Relaxed structures: ScCuO2

In ScCuO2, one Sc atom in 7 was replaced by Ca, Sr or Lu. All runs used one cell of 28 atoms, in which the atoms and the lattice relaxed.

Ca substituting for Sc in ScCuO2 (R-3m), 1 in 7, spin-polarized, relaxed in r2SCAN:
{"group": "R-3", "cell": {"a": 8.593, "c": 17.084}, "sites": [["Ca", "3b", 0, 0, 0.5], ["Cu", "3a", 0, 0, 0], ["Cu", "18f", 0.055, 0.7978, 0.667], ["O", "6c", 0, 0, 0.1071], ["O", "18f", 0.0462, 0.8081, 0.7728], ["O", "18f", 0.0532, 0.7931, 0.5617], ["Sc", "18f", 0.0463, 0.8095, 0.1672]]}

Ca substituting for Sc in ScCuO2 (R-3m), 1 in 7, spin-polarized, relaxed in PBEsol:
{"group": "R-3", "cell": {"a": 8.558, "c": 16.984}, "sites": [["Ca", "3b", 0, 0, 0.5], ["Cu", "3a", 0, 0, 0], ["Cu", "18f", 0.0575, 0.7965, 0.667], ["O", "6c", 0, 0, 0.1073], ["O", "18f", 0.0463, 0.8078, 0.7728], ["O", "18f", 0.0534, 0.7933, 0.5615], ["Sc", "18f", 0.0462, 0.8094, 0.1674]]}

Ca substituting for Sc in ScCuO2 (R-3m), 1 in 7, spin-polarized, relaxed in r2SCAN+D3(BJ):
{"group": "R-3", "cell": {"a": 8.549, "c": 17.06}, "sites": [["Ca", "3b", 0, 0, 0.5], ["Cu", "3a", 0, 0, 0], ["Cu", "18f", 0.0548, 0.798, 0.6671], ["O", "6c", 0, 0, 0.107], ["O", "18f", 0.046, 0.8081, 0.7727], ["O", "18f", 0.0531, 0.7933, 0.5618], ["Sc", "18f", 0.0463, 0.8094, 0.1672]]}

Sr substituting for Sc in ScCuO2 (R-3m), 1 in 7, spin-polarized, relaxed in r2SCAN:
{"group": "R-3", "cell": {"a": 8.689, "c": 17.089}, "sites": [["Cu", "3b", 0, 0, 0.5], ["Cu", "18f", 0.0588, 0.2672, 0.1675], ["O", "6c", 0, 0, 0.3922], ["O", "18f", 0.0448, 0.2379, 0.2727], ["O", "18f", 0.0569, 0.2736, 0.0624], ["Sc", "18f", 0.0431, 0.2332, 0.6677], ["Sr", "3a", 0, 0, 0]]}

Sr substituting for Sc in ScCuO2 (R-3m), 1 in 7, spin-polarized, relaxed in PBEsol:
{"group": "R-3", "cell": {"a": 8.651, "c": 16.989}, "sites": [["Cu", "3a", 0, 0, 0], ["Cu", "18f", 0.0615, 0.7902, 0.6676], ["O", "6c", 0, 0, 0.108], ["O", "18f", 0.0449, 0.8065, 0.7727], ["O", "18f", 0.0571, 0.7836, 0.5622], ["Sc", "18f", 0.043, 0.8098, 0.1678], ["Sr", "3b", 0, 0, 0.5]]}

Sr substituting for Sc in ScCuO2 (R-3m), 1 in 7, spin-polarized, relaxed in r2SCAN+D3(BJ):
{"group": "R-3", "cell": {"a": 8.646, "c": 17.066}, "sites": [["Cu", "3a", 0, 0, 0], ["Cu", "18f", 0.0589, 0.7915, 0.6676], ["O", "6c", 0, 0, 0.1076], ["O", "18f", 0.0445, 0.8068, 0.7726], ["O", "18f", 0.0569, 0.7833, 0.5626], ["Sc", "18f", 0.0432, 0.8099, 0.1677], ["Sr", "3b", 0, 0, 0.5]]}

Lu substituting for Sc in ScCuO2 (R-3m), 1 in 7, relaxed in r2SCAN:
{"group": "R-3", "cell": {"a": 8.588, "c": 17.038}, "sites": [["Cu", "3a", 0, 0, 0], ["Cu", "18f", 0.0501, 0.8044, 0.6671], ["Lu", "3b", 0, 0, 0.5], ["O", "6c", 0, 0, 0.1073], ["O", "18f", 0.0466, 0.8088, 0.7738], ["O", "18f", 0.0502, 0.802, 0.5603], ["Sc", "18f", 0.0451, 0.8099, 0.167]]}

Lu substituting for Sc in ScCuO2 (R-3m), 1 in 7, relaxed in PBEsol:
{"group": "R-3", "cell": {"a": 8.552, "c": 16.939}, "sites": [["Cu", "3b", 0, 0, 0.5], ["Cu", "18f", 0.0504, 0.2459, 0.1671], ["Lu", "3a", 0, 0, 0], ["O", "6c", 0, 0, 0.3927], ["O", "18f", 0.0465, 0.2377, 0.2739], ["O", "18f", 0.0503, 0.2485, 0.0603], ["Sc", "18f", 0.0451, 0.2352, 0.6669]]}

Lu substituting for Sc in ScCuO2 (R-3m), 1 in 7, relaxed in r2SCAN+D3(BJ):
{"group": "R-3", "cell": {"a": 8.547, "c": 17.013}, "sites": [["Cu", "3b", 0, 0, 0.5], ["Cu", "18f", 0.0502, 0.2459, 0.1671], ["Lu", "3a", 0, 0, 0], ["O", "6c", 0, 0, 0.3928], ["O", "18f", 0.0465, 0.2377, 0.2737], ["O", "18f", 0.0503, 0.2484, 0.0604], ["Sc", "18f", 0.0451, 0.2352, 0.667]]}
